Relaxed structures: Ir2PtPdSi4

The amount of In in Ir2PtPdSi4 was varied, by putting it in place of one Si atom (site 4 of 4) in cells of 32, 16 and 8 atoms. In each cell the atoms and the lattice relaxed.

Ir2PtPdSi4 (Pm), relaxed in LAK (VASP):
{"group": "Pm", "cell": {"a": 5.493, "b": 3.54, "c": 6.111, "beta": 90.23}, "sites": [["Ir", "1a", 0.998, 0, 0.7992], ["Ir", "1b", 0.5048, 0.5, 0.2932], ["Pd", "1a", 0.4991, 0, 0.6963], ["Pt", "1b", 0.0029, 0.5, 0.2038], ["Si", "1a", 0.1795, 0, 0.4268], ["Si", "1a", 0.6753, 0, 0.0771], ["Si", "1b", 0.3115, 0.5, 0.9253], ["Si", "1b", 0.8289, 0.5, 0.5783]]}

In substituting for Si (site 4 of 4) in Ir2PtPdSi4 (Pm), 6.25% In, relaxed in PBEsol (VASP):
32
Lattice="-5.4781 0 -6.14 5.4627 0 -6.1063 -5.4704 -6.998 -0.0168" pbc="T T T"
Ir -2.813 -5.249 -10.587
Ir -2.753 -1.781 -10.437
Si -4.491 -3.494 -9.657
Si 0.979 -0.005 -9.64
Si -6.425 -5.249 -8.665
Si -1.008 -1.759 -8.749
In -1.004 -5.249 -8.616
Pd -8.185 -6.968 -8.036
Pd -2.768 -3.407 -7.974
Pd 2.702 -0.092 -7.957
Ir -5.474 -3.401 -7.371
Ir -0.003 -0.098 -7.354
Ir 0.057 -3.275 -7.24
Si -3.775 -5.249 -6.669
Si 1.758 -1.76 -6.532
Si -3.713 -1.74 -6.548
Si -7.223 -6.976 -5.699
Si -7.223 -3.521 -5.699
Si -1.761 -3.483 -5.648
Si 3.71 -0.016 -5.631
Pt -5.445 -5.249 -4.995
Pt -0.035 -5.249 -4.87
Pt -5.483 -1.788 -4.873
Pt -0.013 -1.711 -4.856
Ir -2.726 -5.249 -4.33
Ir -2.745 -1.718 -4.314
Si -4.45 -6.99 -3.526
Si -4.45 -3.507 -3.526
Si -1 -1.74 -2.626
Pd -2.707 -3.529 -1.896
Ir 0.064 -0.224 -1.117
Si -3.897 -5.249 -0.553

In substituting for Si (site 4 of 4) in Ir2PtPdSi4 (Pm), 12.5% In, relaxed in PBEsol (VASP):
16
Lattice="-5.5067 -3.4998 -0.0123 5.5067 -3.4998 0.0123 0.0025 3.4998 6.1881" pbc="T T T"
Si 3.773 -3.553 0.463
Si -1.733 -3.446 0.451
Pt -0.036 -5.25 1.245
Pt 0.054 -1.75 1.277
Ir -2.826 -1.75 1.688
Ir 2.779 -1.75 1.775
Si 1.013 -3.515 2.651
Si 1.013 0.016 2.651
Si 4.51 -1.75 3.517
In -1.034 -1.75 3.712
Pd 2.747 -0.171 4.31
Pd -2.76 0.171 4.298
Ir 0.076 -3.756 5.043
Ir 0.076 0.256 5.043
Si 1.538 -1.75 5.676
Si 1.846 1.75 5.73

In substituting for Si (site 4 of 4) in Ir2PtPdSi4 (Pm), 25% In, relaxed in PBEsol (VASP):
8
Lattice="0 -3.4652 0 -5.6002 0 0.0068 0.0189 0 -6.4086" pbc="T T T"
Si -1.729 0 -5.949
Pt -5.546 -1.733 -5.107
Ir -2.818 -1.733 -4.723
Si -4.502 0 -3.688
In -1.047 -1.733 -2.707
Pd -2.879 0 -1.894
Ir -5.504 0 -1.052
Si -3.9 -1.733 -0.48

In substituting for Si (site 4 of 4) in Ir2PtPdSi4 (Pm), 25% In, relaxed in LAK (VASP):
8
Lattice="0 -3.4911 0 -5.6755 0 0.0618 0.0818 0 -6.6316" pbc="T T T"
Si -1.709 0 -6.164
Pt -5.499 -1.746 -5.149
Ir -2.735 -1.746 -4.962
Si -4.495 0 -3.819
In -1.019 -1.746 -2.795
Pd -2.962 0 -1.941
Ir -5.616 0 -0.953
Si -4.015 -1.746 -0.433
